Orthorhombic Al4PAs2Sb from first principles

This crystal was modelled from Ga4PAs2Sb (Amm2; itself made from GaAs by substitution) by replacing Ga by Al.

How was it computed?
We optimised the atoms and lattice with plane-wave PBEsol in Quantum ESPRESSO, keeping the symmetry. We then ran the hybrid HSE06 (PySCF) and LAK (VASP) on the result. For comparison we relaxed it with the machine-learned potential PET-OMat-S.

Computing times, on virtual CPUs of a shared server
Method | k-points | One run
PBEsol (Quantum ESPRESSO) | 6×4×4 | 2.1 min on 2 CPUs
LAK (VASP) | 6×4×4 | not given
HSE06 (PySCF) | 3×2×2 | not given
PET-OMat-S | n/a | under 1 s on 1 CPU
One run is the wall time to compute the 8-atom cell from scratch, at fixed geometry with those k-points, plus any analysis of its bands, orbitals and charges, which differs between methods.

The HSE06 k-mesh misses a band edge, which was reached by a step of 0.59 eV along the PBEsol bands. The formation energy's elemental references include orthorhombic P.

Where are the atoms?
Orthorhombic, Amm2 (No. 38), with a = 4.062 Å, b = 8.133 Å, c = 11.481 Å
P 2b (1/2, 0, 0.3749)
Al 2a (0, 0, 0.0112), 4e (1/2, 0.235, 0.2477), 2a (0, 0, 0.4940)
As 4d (0, 0.252, 0.1253)
Sb 2b (1/2, 0, 0.8740)

What does the calculation predict?
Property | Method and value
Band gap (eV) | PBEsol gives 0.64, HSE06 gives 1.43, LAK gives 1.35
Formation energy (eV/atom) | PBEsol gives −0.348, PET-OMat-S gives −0.388
Volume per atom (Å³) | PBEsol gives 23.71, PET-OMat-S gives 24.43
Bulk modulus (GPa) | PET-OMat-S gives 63
Harmonic-mean electron mass (m_e) | PBEsol gives 0.206
Harmonic-mean hole mass (m_e) | PBEsol gives 0.23

In PBEsol the gap is direct; the valence edge is mainly Sb p and As p; the conduction edge is mainly Al p and As s.

What is known of its stability?
At 0 K, PET-OMat-S finds no imaginary vibration in a supercell of 16 atoms.